Computed properties of Ti3Mo (Fm-3m)

This crystal was derived from Mo (Im-3m) by replacing 75% of the Mo by Nb in an ordered pattern, then replacing Nb by Ti.

Method
We optimised the atoms and lattice with plane-wave PBE in VASP, keeping the symmetry. For comparison we relaxed it with the machine-learned potential MACE-MPA-0 and PBEsol (GPAW).

Computing times, on virtual CPUs of a shared server
Method | k-points | One run
PBE (VASP) | 11×11×11 | not given
PBEsol (GPAW) | 11×11×11 | 3.6 min on 2 CPUs
r2SCAN (VASP) | 11×11×11 | not given
MACE-MPA-0 | n/a | under 1 s on 1 CPU
One run is the wall time to compute the 4-atom cell from scratch, at fixed geometry with those k-points, plus any analysis of its bands, orbitals and charges, which differs between methods.

A machine-learned potential finds that this structure, once disturbed, distorts and gains at least 10 meV per atom. The density of states is a broadened average over interpolated bands, and can be 20% or more from the value at the Fermi level itself. PBE: This metal's shear constants change too much with the k-mesh or smearing to give. Bulk Ti3Mo was computed with parallel spins. At its relaxed geometry under PBE, the lower of two antiparallel starts ends within 15 meV per magnetic atom, so the true order is left open.

Structure
{"space_group": "Fm-3m (No. 225)", "abc_angstrom": [6.42, 6.42, 6.42], "angles": [90, 90, 90], "sites": [["Ti", "8c", 0.25, 0.25, 0.25], ["Ti", "4b", 0, 0, 0.5], ["Mo", "4a", 0, 0, 0]]}

Properties
Formation energy (eV/atom): PBE gives 0.003, MACE-MPA-0 gives −0.001
Spin moment per atom (μB): PBE gives 0.53, PBEsol gives 0.00
Volume per atom (Å³): PBE gives 16.54, MACE-MPA-0 gives 16.23
Bulk modulus (GPa): PBE gives 135
Density of states at E_F (states/eV per atom): PBE gives 1.74, PBEsol gives 2.09
Highest phonon at Γ (cm⁻¹): PBE gives 240, MACE-MPA-0 gives 236

It has no band gap in PBE, and the states at the Fermi level are mainly Ti d.

Stability
At 0 K, PBE finds no imaginary vibration at the zone centre, though MACE-MPA-0 finds almost no stiffness against one strain.